Computed properties of Sn3PtTe8 (C2/m)

This crystal was modelled from Sn3PtS8 (C2/m; itself made from SnS2 by substitution) by replacing S by Te.

We optimised the atoms and lattice with plane-wave PBE+D3(BJ) in VASP, keeping the symmetry. For comparison we relaxed it with r2SCAN+rVV10 (VASP).

Computing times, on virtual CPUs of a shared server
Method | k-points | One run
PBE+D3(BJ) (VASP) | 7×4×2 | 3.7 min on 2 CPUs
r2SCAN+rVV10 (VASP) | 7×4×2 | 3.1 min on 12 CPUs
HSE06 (VASP) | 4×3×1 | 10 min on 2 CPUs
One run is the wall time to compute the 12-atom cell from scratch, at fixed geometry with those k-points, plus any analysis of its bands, orbitals and charges, which differs between methods.

The density of states is a broadened average over interpolated bands, and can be 20% or more from the value at the Fermi level itself.

The crystal is monoclinic (C2/m). Its primitive cell in extended XYZ format, in Å:
12
Lattice="-0.0007 4.2152 -0.0002 1.7747 0 -7.1015 -11.604 -2.1096 0.7336" pbc="T T T"
Te -6.895 2.106 -3.109
Te -9.529 2.106 -1.032
Te -5.808 -0.001 -6.5
Te -8.697 -0.002 -5.003
Te -1.133 2.107 -1.365
Te -4.022 2.107 0.132
Te -0.301 0 -5.336
Te -2.935 -0.001 -3.259
Sn -5.429 -0.001 -1.511
Sn -4.401 2.107 -4.857
Sn 0.887 2.108 -3.551
Pt 0 0 0

Formation energy (eV/atom): PBE+D3(BJ) gives −0.214
Volume per atom (Å³): PBE+D3(BJ) gives 28.49, r2SCAN+rVV10 gives 29.28
Density of states within 0.4 eV of E_F (states/eV per atom): PBE+D3(BJ) gives 0.48, r2SCAN+rVV10 gives 0.45

It has no band gap in PBE+D3(BJ), and the states at the Fermi level are mainly Te p.